Relaxed structures: K3V5O14

In K3V5O14, one V atom in 10 (4-fold site) was replaced by Ti, Sn or Ta. All runs used one cell of 44 atoms, in which the atoms and the lattice relaxed.

K3V5O14 (P31m), relaxed in r2SCAN:
{"group": "P31m", "cell": {"a": 8.645, "c": 5.063}, "sites": [["K", "3c", 0, 0.3909, 0.0002], ["O", "2b", "1/3", "2/3", 0.7894], ["O", "3c", 0, 0.1685, 0.4101], ["O", "3c", 0, 0.7512, 0.7931], ["O", "6d", 0.1684, 0.7071, 0.35], ["V", "2b", "1/3", "2/3", 0.4679], ["V", "3c", 0, 0.7712, 0.4794]]}

K3V5O14 (P31m), relaxed in PBEsol:
{"group": "P31m", "cell": {"a": 8.633, "c": 5.122}, "sites": [["K", "3c", 0, 0.3925, 0.0064], ["O", "2b", "1/3", "2/3", 0.7871], ["O", "3c", 0, 0.1675, 0.4083], ["O", "3c", 0, 0.7518, 0.7891], ["O", "6d", 0.1685, 0.7072, 0.3509], ["V", "2b", "1/3", "2/3", 0.4686], ["V", "3c", 0, 0.7712, 0.4782]]}

Ti substituting for V (4-fold site) in K3V5O14 (P31m), 1 in 10, spin-polarized, relaxed in r2SCAN:
{"group": "P3", "cell": {"a": 8.682, "c": 10.193}, "sites": [["K", "3d", 0.0015, 0.3843, 0.9938], ["K", "3d", 0.0071, 0.3991, 0.5038], ["O", "1b", "1/3", "2/3", 0.4022], ["O", "1b", "1/3", "2/3", 0.8979], ["O", "1c", "2/3", "1/3", 0.3996], ["O", "1c", "2/3", "1/3", 0.8927], ["O", "3d", 0.0024, 0.1691, 0.7044], ["O", "3d", 0.0029, 0.7528, 0.3941], ["O", "3d", 0.0038, 0.1634, 0.1964], ["O", "3d", 0.1497, 0.6969, 0.1726], ["O", "3d", 0.166, 0.7034, 0.681], ["O", "3d", 0.248, 0.2439, 0.8955], ["O", "3d", 0.455, 0.2626, 0.1802], ["O", "3d", 0.4601, 0.2887, 0.6753], ["Ti", "1b", "1/3", "2/3", 0.2369], ["V", "1b", "1/3", "2/3", 0.738], ["V", "1c", "2/3", "1/3", 0.24], ["V", "1c", "2/3", "1/3", 0.7329], ["V", "3d", 0.0015, 0.7673, 0.2377], ["V", "3d", 0.229, 0.2271, 0.7395]]}

Ti substituting for V (4-fold site) in K3V5O14 (P31m), 1 in 10, spin-polarized, relaxed in PBEsol:
{"group": "P3", "cell": {"a": 8.664, "c": 10.324}, "sites": [["K", "3d", 0.0011, 0.3807, 0.9965], ["K", "3d", 0.0099, 0.4053, 0.5062], ["O", "1b", "1/3", "2/3", 0.3992], ["O", "1b", "1/3", "2/3", 0.8979], ["O", "1c", "2/3", "1/3", 0.3988], ["O", "1c", "2/3", "1/3", 0.8913], ["O", "3d", 0.0017, 0.1626, 0.1988], ["O", "3d", 0.0023, 0.1682, 0.7011], ["O", "3d", 0.0067, 0.7528, 0.3929], ["O", "3d", 0.1508, 0.6981, 0.1713], ["O", "3d", 0.1664, 0.7038, 0.6822], ["O", "3d", 0.2445, 0.2398, 0.8926], ["O", "3d", 0.4548, 0.2642, 0.1816], ["O", "3d", 0.4601, 0.2892, 0.6758], ["Ti", "1b", "1/3", "2/3", 0.2355], ["V", "1b", "1/3", "2/3", 0.7396], ["V", "1c", "2/3", "1/3", 0.241], ["V", "1c", "2/3", "1/3", 0.7333], ["V", "3d", 0.0038, 0.7691, 0.2385], ["V", "3d", 0.2286, 0.2264, 0.7379]]}

Sn substituting for V (4-fold site) in K3V5O14 (P31m), 1 in 10, spin-polarized, relaxed in r2SCAN:
{"group": "P3", "cell": {"a": 8.67, "c": 10.448}, "sites": [["K", "3d", 0.0004, 0.3864, 0.9943], ["K", "3d", 0.0054, 0.3997, 0.5119], ["O", "1b", "1/3", "2/3", 0.4278], ["O", "1b", "1/3", "2/3", 0.8955], ["O", "1c", "2/3", "1/3", 0.396], ["O", "1c", "2/3", "1/3", 0.8913], ["O", "3d", 0.0032, 0.1696, 0.7077], ["O", "3d", 0.0151, 0.7559, 0.3837], ["O", "3d", 0.1482, 0.6961, 0.1598], ["O", "3d", 0.1638, 0.7014, 0.6851], ["O", "3d", 0.1646, 0.0006, 0.1938], ["O", "3d", 0.2483, 0.2434, 0.8949], ["O", "3d", 0.4568, 0.2672, 0.1795], ["O", "3d", 0.4596, 0.2866, 0.6782], ["Sn", "1b", "1/3", "2/3", 0.2472], ["V", "1b", "1/3", "2/3", 0.7399], ["V", "1c", "2/3", "1/3", 0.24], ["V", "1c", "2/3", "1/3", 0.7354], ["V", "3d", 0.0058, 0.7711, 0.2317], ["V", "3d", 0.229, 0.2273, 0.7428]]}

Sn substituting for V (4-fold site) in K3V5O14 (P31m), 1 in 10, spin-polarized, relaxed in PBEsol:
{"group": "P3", "cell": {"a": 8.652, "c": 10.592}, "sites": [["K", "3d", 0.0072, 0.405, 0.5146], ["K", "3d", 0.3846, 0.0002, 0.998], ["O", "1b", "1/3", "2/3", 0.4256], ["O", "1b", "1/3", "2/3", 0.8948], ["O", "1c", "2/3", "1/3", 0.3957], ["O", "1c", "2/3", "1/3", 0.8897], ["O", "3d", 0.0029, 0.1686, 0.7043], ["O", "3d", 0.021, 0.7563, 0.3823], ["O", "3d", 0.1491, 0.6972, 0.158], ["O", "3d", 0.1645, 0.702, 0.6857], ["O", "3d", 0.1661, 0.0029, 0.1964], ["O", "3d", 0.245, 0.2398, 0.8915], ["O", "3d", 0.457, 0.2701, 0.1816], ["O", "3d", 0.4598, 0.2874, 0.6785], ["Sn", "1b", "1/3", "2/3", 0.2468], ["V", "1b", "1/3", "2/3", 0.741], ["V", "1c", "2/3", "1/3", 0.2415], ["V", "1c", "2/3", "1/3", 0.7356], ["V", "3d", 0.0089, 0.7731, 0.2324], ["V", "3d", 0.2286, 0.2266, 0.7409]]}

Ta substituting for V (4-fold site) in K3V5O14 (P31m), 1 in 10, relaxed in r2SCAN:
{"group": "P3", "cell": {"a": 8.707, "c": 10.133}, "sites": [["K", "3d", 0.0029, 0.3994, 0.5035], ["K", "3d", 0.3788, 0.0064, 0.9938], ["O", "1b", "1/3", "2/3", 0.4023], ["O", "1b", "1/3", "2/3", 0.9037], ["O", "1c", "2/3", "1/3", 0.3955], ["O", "1c", "2/3", "1/3", 0.8945], ["O", "3d", 0.0026, 0.169, 0.6973], ["O", "3d", 0.0059, 0.17, 0.2103], ["O", "3d", 0.1485, 0.6985, 0.1668], ["O", "3d", 0.1663, 0.7027, 0.6844], ["O", "3d", 0.2384, 0.2339, 0.8938], ["O", "3d", 0.2585, 0.2514, 0.3975], ["O", "3d", 0.458, 0.274, 0.1749], ["O", "3d", 0.4604, 0.2889, 0.6765], ["Ta", "1b", "1/3", "2/3", 0.2266], ["V", "1b", "1/3", "2/3", 0.7423], ["V", "1c", "2/3", "1/3", 0.2347], ["V", "1c", "2/3", "1/3", 0.7338], ["V", "3d", 0.2269, 0.2255, 0.7365], ["V", "3d", 0.2323, 0.2234, 0.2413]]}

Ta substituting for V (4-fold site) in K3V5O14 (P31m), 1 in 10, relaxed in PBEsol:
{"group": "P3", "cell": {"a": 8.691, "c": 10.257}, "sites": [["K", "3d", 0.0031, 0.4036, 0.5061], ["K", "3d", 0.3753, 0.0062, 0.9964], ["O", "1b", "1/3", "2/3", 0.401], ["O", "1b", "1/3", "2/3", 0.9025], ["O", "1c", "2/3", "1/3", 0.3936], ["O", "1c", "2/3", "1/3", 0.8937], ["O", "3d", 0.0023, 0.1679, 0.6946], ["O", "3d", 0.0059, 0.1687, 0.212], ["O", "3d", 0.1489, 0.6992, 0.1668], ["O", "3d", 0.1667, 0.7034, 0.685], ["O", "3d", 0.2354, 0.231, 0.891], ["O", "3d", 0.2609, 0.2535, 0.3962], ["O", "3d", 0.4575, 0.2735, 0.1752], ["O", "3d", 0.4605, 0.2894, 0.6773], ["Ta", "1b", "1/3", "2/3", 0.227], ["V", "1b", "1/3", "2/3", 0.7429], ["V", "1c", "2/3", "1/3", 0.2344], ["V", "1c", "2/3", "1/3", 0.7347], ["V", "3d", 0.2265, 0.225, 0.7351], ["V", "3d", 0.233, 0.224, 0.2419]]}
